Crystal record: Au4NiAgSn6 (P3m1)

This crystal was modelled from Au2CuSn3 (P-6m2; itself made from AuSn by substitution) by replacing 50% of the Cu by Ag in an ordered pattern, then replacing Cu by Ni.

VASP relaxed the cell in PBEsol, with PBE PAW potentials (Ni, Ag, Sn_d, Au), a 500 eV cutoff, Gaussian smearing of 0.1 eV. A copy was also relaxed with the machine-learned potential PET-OMat-S.

Computing times, on virtual CPUs of a shared server
Method | k-points | One run
PBEsol (VASP) | 9×9×2 | 2.4 min on 4 CPUs
PET-OMat-S | n/a | under 1 s on 1 CPU
One run is the wall time to compute the 12-atom cell from scratch, at fixed geometry with those k-points, plus any analysis of its bands, orbitals and charges, which differs between methods.

The density of states is a broadened average over interpolated bands, and can be 20% or more from the value at the Fermi level itself. The properties listed below are for a state with no moment on Ni.

data_Au4NiAgSn6
_symmetry_space_group_name_H-M 'P3m1'
_symmetry_Int_Tables_number 156
_cell_length_a 4.242
_cell_length_b 4.242
_cell_length_c 16.48
_cell_angle_alpha 90
_cell_angle_beta 90
_cell_angle_gamma 120
loop_
_atom_site_label
_atom_site_fract_x
_atom_site_fract_y
_atom_site_fract_z
Ag1 0 0 0.0727
Ni1 0 0 0.9161
Sn1 0.6667 0.3333 0.1615
Sn2 0.3333 0.6667 0.9806
Sn3 0.6667 0.3333 0.5025
Sn4 0.3333 0.6667 0.3305
Sn5 0.6667 0.3333 0.8516
Sn6 0.3333 0.6667 0.6748
Au1 0 0 0.4165
Au2 0 0 0.2439
Au3 0 0 0.7605
Au4 0 0 0.5887

Formation energy (eV/atom): PBEsol gives −0.193, PET-OMat-S gives −0.169
Volume per atom (Å³): PBEsol gives 21.40, PET-OMat-S gives 22.68
Bulk modulus (GPa): PET-OMat-S gives 70
Density of states within 0.4 eV of E_F (states/eV per atom): PBEsol gives 0.39

It has no band gap in PBEsol.

At 0 K, PET-OMat-S finds no imaginary vibration in a supercell of 48 atoms.